Relaxed structures from a DFT study of Ni on B's site in BN (P63/mmc)

They can include metastable forms and reference structures, such as a clean host or a free molecule. Learned potentials proposed many of the starting structures, and made any amorphous part.

A periodic cell (B47N48Ni, charge -1, atomic moments summing to 1.8 μB), relaxed in r2SCAN+rVV10:
96
Lattice="3.7508 -6.4965 6.5286 -7.5016 0 6.5286 -5.001 -8.662 0" pbc="T T T"
N -3.751 -3.594 1.547
B -2.506 -2.892 1.52
N -2.522 -1.463 1.46
B -1.272 -0.727 1.528
N -6.352 -7.993 1.559
N -1.25 -3.612 1.579
B -0.003 -2.878 1.59
N 0.003 -1.445 1.615
B -3.718 -9.391 1.698
B -1.264 -5.057 1.65
B -2.483 -7.242 1.78
N -2.502 -5.776 1.772
B -3.769 -5.033 1.776
N -3.621 -8.028 1.983
N -5.016 -5.617 2.015
Ni -5.148 -7.31 2.778
B -3.747 -12.274 4.897
N -4.997 -11.55 4.901
N -2.5 -11.549 4.899
B -7.501 -10.106 4.879
B -4.998 -10.11 4.918
B -2.498 -10.108 4.91
N -8.749 -9.382 4.868
N -6.249 -9.386 4.909
N -3.749 -9.386 4.942
N -1.25 -9.382 4.882
B -8.756 -7.939 4.891
B -6.262 -7.944 4.928
B -3.731 -7.946 4.938
B -1.245 -7.939 4.89
N -7.504 -7.214 4.918
N -4.993 -7.211 4.935
N -2.492 -7.214 4.936
N 0.003 -7.217 4.865
B -7.506 -5.769 4.929
B -4.997 -5.753 4.945
B -2.494 -5.771 4.92
B 0.004 -5.774 4.88
N -1.246 -5.05 4.894
N 1.253 -5.054 4.877
N -3.743 -5.047 4.947
B -6.252 -3.607 4.905
B -3.749 -3.605 4.899
B -1.247 -3.608 4.89
N -5 -2.886 4.885
N -2.498 -2.886 4.884
B -5.001 -1.442 4.874
N -6.254 -5.049 4.954
N -1.262 -7.934 8.04
B -0.009 -7.218 8.014
N -0.041 -5.775 8.019
B -3.773 -13.727 8.079
N -6.253 -12.268 8.1
B -4.992 -11.552 8.127
B -7.497 -11.549 8.101
N -9.975 -10.13 8.075
N -7.489 -10.108 8.098
N -4.999 -10.103 8.116
N -2.515 -10.073 8.071
B -8.74 -9.386 8.101
B -6.243 -9.384 8.111
B -3.755 -9.37 8.086
B -1.253 -9.377 8.065
N -8.716 -7.945 8.12
N -6.24 -7.94 8.109
N -3.758 -7.928 8.092
B -7.488 -7.216 8.123
B -5 -7.209 8.117
B -2.505 -7.213 8.079
N -7.501 -5.773 8.148
N -5.008 -5.769 8.123
N -2.516 -5.773 8.095
B -3.758 -5.051 8.112
B -6.259 -5.045 8.133
B -1.268 -5.049 8.074
N -6.25 -3.608 8.123
N -3.744 -3.615 8.099
B -4.993 -2.895 8.093
N -3.754 -12.265 8.175
B -2.492 -11.517 8.248
B -7.503 -14.437 11.421
N -8.749 -13.714 11.406
N -6.252 -13.714 11.422
B -8.753 -12.274 11.429
B -6.254 -12.271 11.429
N -7.503 -11.55 11.416
N -5.003 -11.547 11.436
B -7.503 -10.107 11.409
B -5.003 -10.104 11.415
N -6.253 -9.384 11.392
N -3.75 -9.384 11.412
B -6.249 -7.94 11.394
B -3.751 -7.939 11.404
N -4.999 -7.218 11.391
N -2.499 -7.219 11.402
B -4.997 -5.774 11.417

A periodic cell (B47N48Ni, charge +1), relaxed in r2SCAN+rVV10:
96
Lattice="3.7508 -6.4965 6.5286 -7.5016 0 6.5286 -5.001 -8.662 0" pbc="T T T"
N -3.656 -7.996 1.522
B -3.747 -9.42 1.639
B -2.467 -7.204 1.639
N -2.488 -5.769 1.643
B -3.722 -5.036 1.641
N 0.001 -1.458 1.641
B -1.25 -0.755 1.64
B -1.235 -5.051 1.656
N -3.75 -3.597 1.702
N -1.246 -3.612 1.666
B -2.492 -2.892 1.696
B 0.005 -2.902 1.655
N -2.511 -1.45 1.703
B -3.758 -12.267 4.866
N -5.002 -11.549 4.885
N -2.502 -11.548 4.86
B -7.499 -10.107 4.899
B -5.002 -10.104 4.888
B -2.503 -10.098 4.875
N -8.751 -9.384 4.894
N -6.251 -9.384 4.889
N -3.751 -9.383 4.88
N -1.25 -9.384 4.887
B -8.744 -7.943 4.88
B -6.248 -7.94 4.887
B -3.752 -7.938 4.888
B -1.252 -7.939 4.893
N -7.5 -7.219 4.88
N -5 -7.219 4.893
N -2.5 -7.219 4.892
N 0 -7.218 4.891
B -7.498 -5.776 4.883
B -5 -5.777 4.891
B -2.502 -5.776 4.898
B -0.008 -5.777 4.883
N -6.25 -5.053 4.885
N -3.75 -5.053 4.896
N -1.251 -5.054 4.896
N 1.248 -5.052 4.865
B -6.249 -3.612 4.89
B -3.749 -3.611 4.902
B -1.252 -3.61 4.898
N -5 -2.888 4.897
N -2.5 -2.888 4.904
B -4.995 -1.449 4.888
Ni -1.243 -13.718 7.179
N -2.597 -14.492 8.03
N -1.251 -12.16 8.032
B -3.783 -13.698 8.153
N -6.256 -12.272 8.178
N -3.766 -12.263 8.153
B -7.503 -11.549 8.18
B -5.017 -11.539 8.171
B -2.532 -11.529 8.156
N -9.99 -10.117 8.214
N -7.499 -10.107 8.185
N -5.003 -10.102 8.175
N -2.506 -10.091 8.213
B -8.743 -9.389 8.202
B -6.252 -9.382 8.179
B -3.76 -9.373 8.191
B -1.253 -9.378 8.218
N -8.737 -7.946 8.211
N -6.248 -7.942 8.181
N -3.751 -7.934 8.185
N -1.251 -7.94 8.213
B -7.489 -7.216 8.19
B -5.001 -7.217 8.175
B -2.501 -7.219 8.192
B -0.007 -7.219 8.217
N -7.496 -5.776 8.178
N -5 -5.776 8.176
N -2.507 -5.778 8.19
N -0.016 -5.777 8.209
B -6.246 -5.056 8.173
B -3.752 -5.054 8.175
B -1.264 -5.05 8.191
N -6.248 -3.614 8.179
N -3.748 -3.612 8.188
B -4.998 -2.899 8.192
B -7.481 -14.449 11.386
N -6.25 -13.714 11.395
B -6.246 -12.268 11.394
B -8.753 -12.246 11.381
N -7.5 -11.548 11.391
N -5 -11.55 11.409
B -7.501 -10.099 11.406
B -5.001 -10.106 11.412
N -6.25 -9.384 11.415
N -3.75 -9.384 11.414
B -6.257 -7.944 11.408
B -3.751 -7.947 11.399
N -5.001 -7.22 11.395
N -2.5 -7.22 11.401
B -5.023 -5.787 11.383
N -8.753 -13.714 11.483

A periodic cell (B47N48Ni, charge +1, atomic moments summing to 1.7 μB), relaxed in r2SCAN+rVV10:
96
Lattice="3.7508 -6.4965 6.5286 -7.5016 0 6.5286 -5.001 -8.662 0" pbc="T T T"
N -2.48 -5.775 1.636
B -3.716 -5.045 1.628
B -1.235 -5.043 1.6
N -3.756 -3.604 1.556
N -1.246 -3.601 1.587
B -2.499 -2.891 1.561
B 0.004 -2.88 1.61
N -2.52 -1.452 1.56
B -3.725 -9.403 1.679
B -2.439 -7.218 1.662
N 0.001 -1.428 1.661
B -1.27 -0.738 1.658
N -6.382 -7.979 1.804
N -3.617 -7.984 1.843
N -5.007 -5.661 1.772
Ni -5.011 -7.207 2.656
N -5.001 -7.221 4.734
B -3.749 -12.274 4.904
N -2.5 -11.551 4.911
N -5.001 -11.549 4.906
B -7.509 -10.11 4.905
B -5.001 -10.113 4.914
B -2.493 -10.112 4.909
N -8.752 -9.383 4.896
N -6.252 -9.386 4.912
N -3.749 -9.387 4.916
N -1.249 -9.384 4.892
B -6.281 -7.957 4.894
B -3.721 -7.957 4.892
B -8.761 -7.941 4.908
B -1.241 -7.943 4.897
N -7.503 -7.217 4.914
N -2.497 -7.218 4.91
N 0.002 -7.217 4.884
B -7.51 -5.771 4.907
B -2.494 -5.773 4.904
B 0.003 -5.774 4.891
B -5.002 -5.743 4.887
N -6.253 -5.052 4.901
N -3.75 -5.052 4.901
N -1.25 -5.053 4.895
N 1.252 -5.053 4.898
B -6.254 -3.6 4.898
B -3.751 -3.601 4.901
B -1.249 -3.61 4.899
N -5.002 -2.887 4.891
N -2.5 -2.888 4.9
B -5.004 -1.441 4.891
N -6.263 -12.272 8.124
B -7.507 -11.552 8.125
B -5.02 -11.546 8.132
N -9.983 -10.117 8.118
N -7.495 -10.11 8.118
N -5.008 -10.106 8.12
N -2.51 -10.098 8.096
B -8.735 -9.389 8.116
B -6.251 -9.383 8.119
B -3.763 -9.381 8.109
B -1.258 -9.381 8.09
N -8.711 -7.944 8.103
N -6.24 -7.94 8.109
N -3.757 -7.941 8.106
N -1.264 -7.942 8.085
B -7.476 -7.213 8.111
B -4.999 -7.213 8.127
B -2.512 -7.218 8.106
B -0.018 -7.224 8.089
N -7.496 -5.77 8.124
N -5.006 -5.771 8.127
N -2.516 -5.777 8.116
N -0.043 -5.781 8.089
B -3.759 -5.054 8.129
B -1.279 -5.052 8.107
B -6.251 -5.047 8.133
N -6.252 -3.603 8.134
N -3.752 -3.613 8.124
B -4.996 -2.895 8.124
B -3.813 -13.714 8.173
N -3.777 -12.273 8.163
B -2.542 -11.538 8.159
B -7.504 -14.436 11.432
N -8.751 -13.714 11.435
N -6.252 -13.714 11.435
B -8.75 -12.273 11.434
B -6.254 -12.271 11.427
N -7.501 -11.549 11.425
N -5.001 -11.548 11.426
B -7.499 -10.107 11.413
B -5.002 -10.103 11.415
N -6.25 -9.383 11.405
N -3.751 -9.382 11.419
B -6.249 -7.94 11.409
B -3.751 -7.937 11.417
N -5.001 -7.218 11.416
N -2.5 -7.218 11.423
B -4.999 -5.774 11.428

A periodic cell (B47N48Ni, charge +1, atomic moments summing to 3.4 μB), relaxed in r2SCAN+rVV10:
96
Lattice="3.7508 -6.4965 6.5286 -7.5016 0 6.5286 -5.001 -8.662 0" pbc="T T T"
N -3.752 -3.593 1.549
B -2.5 -2.888 1.547
N -2.519 -1.458 1.542
B -2.457 -7.222 1.643
N -2.497 -5.771 1.629
B -3.727 -5.021 1.634
B -1.244 -5.048 1.591
N -1.249 -3.606 1.574
B 0.004 -2.889 1.599
B -1.274 -0.751 1.648
B -3.719 -9.416 1.671
N 0.002 -1.441 1.653
N -6.375 -8.001 1.798
N -3.625 -8.008 1.814
N -5.007 -5.651 1.833
Ni -5.002 -7.244 2.722
N -5.001 -7.22 4.785
B -3.748 -12.274 4.901
N -5 -11.551 4.908
N -2.499 -11.55 4.91
B -7.508 -10.108 4.912
B -5.001 -10.113 4.925
B -2.495 -10.111 4.91
N -8.752 -9.383 4.899
N -6.251 -9.386 4.929
N -3.75 -9.386 4.929
N -1.249 -9.384 4.893
B -6.28 -7.955 4.92
B -3.722 -7.956 4.916
B -8.76 -7.942 4.912
B -1.242 -7.942 4.895
N -7.505 -7.216 4.926
N -2.497 -7.216 4.917
N 0.002 -7.218 4.878
B -7.509 -5.77 4.915
B -2.494 -5.77 4.91
B 0.004 -5.775 4.886
B -5.002 -5.745 4.911
N -3.749 -5.051 4.912
N -1.248 -5.052 4.896
N 1.251 -5.052 4.891
N -6.254 -5.05 4.912
B -6.255 -3.6 4.9
B -3.75 -3.602 4.906
B -1.25 -3.608 4.902
N -5.001 -2.887 4.889
N -2.501 -2.886 4.904
B -5.004 -1.441 4.891
N -6.256 -12.271 8.12
N -3.762 -12.266 8.149
B -7.502 -11.552 8.124
B -5.012 -11.543 8.124
N -9.979 -10.132 8.114
N -7.494 -10.111 8.118
N -5.006 -10.102 8.119
N -2.517 -10.082 8.097
B -8.738 -9.393 8.114
B -6.252 -9.38 8.119
B -3.769 -9.367 8.109
B -1.257 -9.371 8.086
N -8.722 -7.946 8.102
N -6.245 -7.938 8.11
N -3.759 -7.931 8.105
N -1.263 -7.936 8.079
B -7.485 -7.215 8.113
B -5.004 -7.21 8.126
B -2.512 -7.211 8.104
B -0.012 -7.222 8.078
N -7.502 -5.773 8.12
N -5.01 -5.771 8.124
N -2.513 -5.774 8.113
N -0.032 -5.777 8.082
B -3.758 -5.056 8.128
B -6.255 -5.049 8.128
B -1.272 -5.049 8.106
N -6.251 -3.608 8.128
N -3.745 -3.619 8.125
B -4.99 -2.904 8.121
B -3.797 -13.713 8.152
B -2.535 -11.512 8.165
B -7.504 -14.437 11.426
N -8.751 -13.715 11.425
N -6.252 -13.714 11.432
B -8.75 -12.275 11.425
B -6.254 -12.271 11.424
N -7.502 -11.549 11.422
N -5.002 -11.548 11.426
B -7.499 -10.107 11.409
B -5.002 -10.103 11.412
N -6.251 -9.383 11.4
N -3.752 -9.382 11.415
B -6.248 -7.939 11.402
B -3.752 -7.937 11.41
N -5 -7.217 11.407
N -2.501 -7.218 11.415
B -5 -5.774 11.418

A periodic cell (B47N48Ni, charge +3, atomic moments summing to 1.4 μB), relaxed in r2SCAN+rVV10:
96
Lattice="3.7508 -6.4965 6.5286 -7.5016 0 6.5286 -5.001 -8.662 0" pbc="T T T"
N -2.512 -1.445 1.535
B -1.237 -5.051 1.608
B -3.721 -5.034 1.641
N -3.751 -3.599 1.561
N -1.251 -3.613 1.579
B -2.494 -2.889 1.555
B -0.001 -2.899 1.594
N 0.002 -1.453 1.619
B -1.249 -0.758 1.597
B -3.749 -9.421 1.665
N -6.345 -7.989 1.709
B -2.466 -7.205 1.684
N -2.492 -5.772 1.651
N -5.006 -5.668 1.771
N -3.657 -7.995 1.864
Ni -5.05 -7.216 2.627
N -4.998 -7.217 4.739
B -3.751 -12.273 4.905
N -2.499 -11.552 4.917
N -4.999 -11.548 4.903
B -7.508 -10.11 4.902
B -4.999 -10.113 4.913
B -2.494 -10.111 4.915
N -8.751 -9.383 4.896
N -6.25 -9.385 4.904
N -3.748 -9.385 4.919
N -1.251 -9.384 4.898
B -6.277 -7.957 4.894
B -3.721 -7.957 4.898
B -8.758 -7.944 4.902
B -1.241 -7.943 4.901
N -7.501 -7.216 4.899
N -2.496 -7.218 4.911
N 0.001 -7.216 4.887
B -7.509 -5.767 4.901
B -2.494 -5.771 4.91
B 0.001 -5.774 4.893
B -4.999 -5.739 4.893
N -6.253 -5.051 4.899
N -1.25 -5.053 4.897
N 1.253 -5.054 4.901
N -3.749 -5.049 4.908
B -6.255 -3.6 4.899
B -3.751 -3.6 4.906
B -1.248 -3.609 4.899
N -5.002 -2.888 4.897
N -2.498 -2.887 4.901
B -5 -1.445 4.896
B -3.789 -13.693 8.12
N -6.26 -12.268 8.12
N -3.765 -12.26 8.132
B -7.509 -11.549 8.129
B -5.02 -11.541 8.122
B -2.535 -11.528 8.148
N -9.994 -10.114 8.13
N -7.501 -10.104 8.132
N -5.005 -10.102 8.126
N -2.504 -10.091 8.097
B -8.746 -9.389 8.139
B -6.253 -9.38 8.133
B -3.762 -9.376 8.113
B -1.25 -9.376 8.094
N -8.74 -7.947 8.139
N -6.249 -7.939 8.13
N -3.753 -7.937 8.113
N -1.257 -7.938 8.088
B -7.492 -7.214 8.138
B -5 -7.216 8.137
B -2.507 -7.212 8.109
B -0.01 -7.218 8.076
N -7.498 -5.775 8.14
N -5.004 -5.775 8.134
N -2.505 -5.772 8.117
N -0.014 -5.778 8.075
B -6.248 -5.053 8.14
B -3.755 -5.053 8.131
B -1.261 -5.046 8.103
N -6.254 -3.61 8.136
N -3.752 -3.611 8.13
B -4.999 -2.901 8.131
B -7.505 -14.437 11.438
N -8.752 -13.714 11.449
N -6.252 -13.716 11.438
B -8.751 -12.274 11.441
B -6.253 -12.273 11.427
N -7.5 -11.549 11.431
N -5.003 -11.55 11.424
B -7.503 -10.105 11.418
B -4.999 -10.105 11.415
N -6.251 -9.385 11.409
N -3.753 -9.38 11.422
B -6.252 -7.939 11.412
B -3.752 -7.937 11.422
N -5.002 -7.22 11.423
N -2.499 -7.218 11.433
B -4.998 -5.778 11.434

A periodic cell (B47N48Ni, charge +3), relaxed in r2SCAN+rVV10:
96
Lattice="3.7508 -6.4965 6.5286 -7.5016 0 6.5286 -5.001 -8.662 0" pbc="T T T"
N -3.658 -7.994 1.489
B -3.746 -9.421 1.624
B -2.47 -7.197 1.63
N -2.489 -5.769 1.644
B -3.72 -5.041 1.635
N 0.001 -1.457 1.636
B -1.25 -0.758 1.641
B -1.239 -5.049 1.658
N -3.752 -3.602 1.703
N -1.248 -3.611 1.672
B -2.492 -2.893 1.699
B 0.005 -2.903 1.658
N -2.509 -1.45 1.711
B -3.757 -12.268 4.873
N -5.002 -11.549 4.884
N -2.502 -11.548 4.868
B -7.501 -10.107 4.889
B -5.001 -10.103 4.877
B -2.502 -10.099 4.87
N -8.751 -9.383 4.886
N -6.251 -9.384 4.873
N -3.751 -9.383 4.865
N -1.25 -9.384 4.883
B -8.746 -7.942 4.873
B -6.252 -7.941 4.861
B -3.749 -7.94 4.866
B -1.251 -7.941 4.89
N -7.5 -7.218 4.862
N -5 -7.219 4.852
N -2.499 -7.219 4.882
N 0.001 -7.218 4.892
B -7.499 -5.775 4.872
B -5 -5.774 4.87
B -2.503 -5.777 4.892
B -0.007 -5.778 4.888
N -6.249 -5.053 4.873
N -3.75 -5.053 4.888
N -1.251 -5.054 4.898
N 1.249 -5.052 4.878
B -6.25 -3.611 4.885
B -3.75 -3.61 4.897
B -1.253 -3.611 4.896
N -5 -2.888 4.89
N -2.5 -2.887 4.899
B -4.996 -1.45 4.884
Ni -1.255 -13.726 7.159
N -2.591 -14.488 8.028
N -1.252 -12.163 8.002
B -3.783 -13.697 8.165
N -6.255 -12.272 8.194
N -3.764 -12.263 8.167
B -7.503 -11.55 8.187
B -5.016 -11.539 8.189
B -2.53 -11.53 8.156
N -9.992 -10.115 8.206
N -7.5 -10.106 8.189
N -5.002 -10.101 8.188
N -2.505 -10.093 8.221
B -8.747 -9.388 8.196
B -6.251 -9.38 8.183
B -3.757 -9.374 8.201
B -1.253 -9.381 8.224
N -8.741 -7.945 8.203
N -6.249 -7.94 8.177
N -3.751 -7.934 8.192
N -1.25 -7.941 8.226
B -7.49 -7.216 8.185
B -5.001 -7.217 8.177
B -2.5 -7.219 8.203
B -0.004 -7.22 8.228
N -7.497 -5.775 8.177
N -5 -5.775 8.176
N -2.506 -5.777 8.201
N -0.013 -5.777 8.224
B -6.246 -5.054 8.173
B -3.752 -5.054 8.177
B -1.263 -5.051 8.205
N -6.247 -3.612 8.181
N -3.748 -3.611 8.188
B -4.998 -2.897 8.189
B -7.475 -14.452 11.41
N -6.249 -13.714 11.401
B -6.246 -12.268 11.4
B -8.752 -12.24 11.407
N -7.5 -11.548 11.4
N -5 -11.55 11.404
B -7.5 -10.1 11.407
B -5 -10.105 11.412
N -6.25 -9.384 11.413
N -3.749 -9.383 11.414
B -6.256 -7.945 11.411
B -3.751 -7.947 11.405
N -5.001 -7.22 11.405
N -2.499 -7.219 11.406
B -5.028 -5.79 11.409
N -8.752 -13.713 11.545

A periodic cell (B47N48Ni, charge -3), relaxed in r2SCAN+rVV10:
96
Lattice="3.7508 -6.4965 6.5286 -7.5016 0 6.5286 -5.001 -8.662 0" pbc="T T T"
N -3.75 -3.596 1.479
B -2.51 -2.883 1.496
N -2.513 -1.452 1.481
B -1.271 -5.057 1.617
N -1.253 -3.608 1.565
B -0.006 -2.869 1.615
N -2.499 -5.772 1.732
B -3.787 -5.043 1.748
N -0.002 -1.448 1.72
B -1.274 -0.696 1.73
B -3.729 -9.363 1.752
B -2.509 -7.249 1.757
N -6.364 -8 1.983
N -3.647 -8.003 1.982
N -5.006 -5.637 2.027
Ni -5.008 -7.223 3.211
B -6.222 -7.924 4.79
B -3.777 -7.927 4.79
B -5.002 -5.804 4.798
B -3.749 -12.273 4.914
N -4.997 -11.558 4.917
N -2.5 -11.555 4.9
B -7.488 -10.103 4.872
B -5.001 -10.108 4.903
B -2.513 -10.103 4.887
N -8.752 -9.383 4.857
N -6.251 -9.4 4.904
N -3.75 -9.401 4.904
N -1.251 -9.383 4.852
B -8.743 -7.932 4.887
B -1.26 -7.932 4.857
N -7.516 -7.21 4.906
N -2.485 -7.211 4.88
N 0.005 -7.216 4.859
B -7.505 -5.774 4.905
B -2.499 -5.775 4.877
B 0.003 -5.773 4.888
N -1.241 -5.052 4.893
N 1.256 -5.055 4.899
N -6.266 -5.044 4.909
N -3.736 -5.045 4.891
B -6.253 -3.621 4.877
B -3.746 -3.621 4.863
B -1.247 -3.611 4.892
N -5.001 -2.887 4.854
N -2.496 -2.89 4.873
B -4.994 -1.447 4.861
N -4.997 -7.217 5.159
N -2.516 -10.082 8.041
B -1.254 -9.384 8.012
N -1.261 -7.935 7.989
B -2.505 -7.219 8.022
B -0.002 -7.217 8.016
N -2.513 -5.776 8.048
N -0.028 -5.774 8.045
N -6.252 -12.273 8.097
B -7.495 -11.553 8.075
B -4.984 -11.557 8.15
N -9.985 -10.13 8.079
N -7.495 -10.112 8.072
N -5.001 -10.104 8.098
B -8.75 -9.384 8.075
B -6.247 -9.387 8.072
B -3.751 -9.375 8.05
N -8.725 -7.944 8.078
N -6.244 -7.943 8.08
N -3.758 -7.93 8.056
B -7.496 -7.22 8.075
B -5.004 -7.213 8.062
N -7.503 -5.774 8.112
N -5.006 -5.771 8.088
B -3.756 -5.055 8.062
B -1.257 -5.057 8.057
B -6.26 -5.049 8.094
N -6.252 -3.611 8.112
N -3.746 -3.616 8.069
B -4.998 -2.891 8.079
B -3.748 -13.742 8.282
N -3.759 -12.265 8.277
B -2.473 -11.534 8.292
B -7.501 -14.436 11.433
N -8.751 -13.715 11.423
N -6.257 -13.712 11.422
B -8.755 -12.272 11.439
B -6.257 -12.27 11.433
N -7.507 -11.547 11.413
N -5.012 -11.543 11.439
B -7.51 -10.102 11.399
B -5.004 -10.104 11.415
N -6.255 -9.38 11.389
N -3.755 -9.379 11.408
B -6.252 -7.937 11.399
B -3.749 -7.94 11.412
N -4.999 -7.217 11.406
N -2.5 -7.218 11.403
B -4.998 -5.774 11.436

A periodic cell (B47N48Ni, charge -2, atomic moments summing to 1 μB), relaxed in r2SCAN+rVV10:
96
Lattice="3.7508 -6.4965 6.5286 -7.5016 0 6.5286 -5.001 -8.662 0" pbc="T T T"
N -3.742 -3.592 1.451
B -2.5 -2.888 1.474
B -1.263 -5.061 1.628
N -1.246 -3.613 1.556
B -0.001 -2.873 1.628
N -2.498 -5.774 1.75
B -3.771 -5.031 1.699
N 0.001 -1.447 1.745
B -1.278 -0.717 1.691
B -3.731 -9.368 1.833
B -2.504 -7.243 1.834
N -6.377 -8.013 1.883
N -5.001 -5.63 1.898
N -3.638 -8.006 2.136
Ni -5.135 -7.15 3.037
B -6.234 -7.951 4.82
B -4.984 -5.783 4.827
B -3.748 -12.274 4.912
N -4.997 -11.558 4.923
N -2.499 -11.551 4.899
B -7.496 -10.108 4.878
B -5.004 -10.114 4.93
B -2.506 -10.106 4.909
N -8.751 -9.382 4.853
N -6.251 -9.406 4.917
N -1.254 -9.382 4.87
B -8.747 -7.935 4.866
B -3.742 -7.946 4.939
B -1.253 -7.936 4.883
N -7.506 -7.214 4.872
N -2.492 -7.213 4.939
N 0.002 -7.218 4.86
B -7.504 -5.774 4.881
B -2.495 -5.769 4.911
B 0.003 -5.774 4.888
N -1.242 -5.051 4.902
N 1.253 -5.054 4.889
N -6.257 -5.05 4.877
N -3.732 -5.042 4.912
B -6.253 -3.616 4.859
B -3.747 -3.613 4.875
B -1.248 -3.61 4.9
N -5.002 -2.887 4.852
N -2.497 -2.89 4.885
B -4.997 -1.445 4.855
N -3.751 -9.393 4.955
N -4.992 -7.222 5.062
N -2.515 -10.075 8.008
B -1.249 -9.383 7.989
N 1.239 -7.957 7.974
N -1.258 -7.937 7.979
B -2.501 -7.218 8.033
B -0.001 -7.22 7.982
N -0.034 -5.778 7.995
B -1.261 -5.056 8.043
N -6.251 -12.273 8.094
B -7.494 -11.552 8.098
B -4.986 -11.558 8.128
N -9.987 -10.125 8.148
N -7.494 -10.111 8.109
N -5 -10.106 8.101
B -8.749 -9.386 8.137
B -6.245 -9.388 8.1
B -3.754 -9.373 8.052
N -8.729 -7.945 8.147
N -6.244 -7.944 8.104
N -3.756 -7.929 8.067
B -7.496 -7.221 8.117
B -5.003 -7.215 8.091
N -7.498 -5.776 8.136
N -5.005 -5.773 8.107
N -2.514 -5.776 8.057
B -3.756 -5.054 8.086
B -6.255 -5.05 8.12
N -6.25 -3.611 8.137
N -3.744 -3.614 8.096
B -4.997 -2.891 8.119
B -3.761 -13.744 8.193
N -3.754 -12.27 8.208
B -2.48 -11.526 8.202
B -7.503 -14.436 11.414
N -8.752 -13.714 11.407
N -6.255 -13.713 11.406
B -8.753 -12.272 11.427
B -6.256 -12.27 11.414
N -7.505 -11.546 11.402
N -5.008 -11.545 11.417
B -7.507 -10.103 11.396
B -5.004 -10.103 11.397
N -6.255 -9.382 11.377
N -3.753 -9.381 11.391
B -6.251 -7.938 11.388
B -3.75 -7.938 11.396
N -5.001 -7.217 11.39
N -2.499 -7.218 11.39
B -4.999 -5.773 11.42

A periodic cell (B47N48Ni, atomic moments summing to 0.9 μB), relaxed in r2SCAN+rVV10:
96
Lattice="3.7508 -6.4965 6.5286 -7.5016 0 6.5286 -5.001 -8.662 0" pbc="T T T"
N -6.319 -7.98 1.53
B -2.502 -2.89 1.55
N -2.507 -1.448 1.482
B -1.242 -0.745 1.521
N -3.754 -3.592 1.589
N -1.257 -3.62 1.596
B -0.005 -2.9 1.595
N 0.006 -1.462 1.605
B -3.721 -9.425 1.692
B -1.273 -5.065 1.662
B -2.506 -7.239 1.778
N -2.523 -5.783 1.768
B -3.775 -5.037 1.771
N -3.657 -8.051 1.963
N -5.046 -5.624 1.979
Ni -5.169 -7.311 2.689
B -3.747 -12.273 4.894
N -2.499 -11.551 4.902
N -4.999 -11.548 4.899
B -7.505 -10.107 4.891
B -4.995 -10.11 4.922
B -2.496 -10.11 4.92
N -8.75 -9.382 4.878
N -6.248 -9.382 4.912
N -3.748 -9.385 4.949
N -1.249 -9.384 4.897
B -8.758 -7.941 4.896
B -6.265 -7.948 4.94
B -3.726 -7.949 4.938
B -1.244 -7.942 4.903
N -7.499 -7.216 4.916
N -4.991 -7.209 4.863
N -2.494 -7.216 4.942
N 0.002 -7.217 4.874
B -7.505 -5.768 4.93
B -2.494 -5.771 4.928
B 0.003 -5.774 4.88
B -4.997 -5.746 4.943
N -1.247 -5.05 4.898
N 1.252 -5.053 4.875
B -6.252 -3.603 4.916
B -3.75 -3.603 4.913
B -1.248 -3.608 4.894
N -5 -2.885 4.898
N -2.499 -2.885 4.894
B -5.004 -1.442 4.882
N -6.253 -5.049 4.957
N -3.744 -5.047 4.951
B 0 -7.209 8.029
N -0.008 -5.765 8.025
B -3.763 -13.689 8.059
N -6.251 -12.265 8.101
N -3.757 -12.248 8.148
B -7.5 -11.549 8.11
B -5.004 -11.537 8.119
N -9.977 -10.141 8.099
N -7.498 -10.108 8.115
N -5.007 -10.093 8.116
N -2.517 -10.056 8.088
B -8.747 -9.39 8.128
B -6.254 -9.379 8.121
B -3.763 -9.358 8.094
B -1.251 -9.366 8.092
N -6.252 -7.937 8.118
N -3.755 -7.921 8.096
N -1.252 -7.925 8.062
B -7.504 -7.218 8.147
B -5.005 -7.209 8.124
B -2.5 -7.206 8.089
N -5.006 -5.772 8.127
N -2.503 -5.767 8.101
B -6.26 -5.058 8.142
B -3.752 -5.052 8.118
B -1.254 -5.043 8.077
N -6.256 -3.621 8.131
N -3.746 -3.616 8.109
B -4.998 -2.909 8.106
B -2.514 -11.491 8.229
N -8.744 -7.947 8.156
N -7.513 -5.777 8.163
B -7.504 -14.436 11.413
N -8.751 -13.715 11.402
N -6.251 -13.715 11.42
B -8.751 -12.274 11.424
B -6.254 -12.271 11.426
N -7.501 -11.55 11.42
N -5.001 -11.549 11.434
B -7.501 -10.107 11.416
B -5.002 -10.104 11.418
N -6.251 -9.384 11.401
N -3.751 -9.384 11.419
B -6.25 -7.94 11.396
B -3.751 -7.939 11.404
N -5 -7.22 11.391
N -2.5 -7.218 11.404
B -4.999 -5.775 11.405
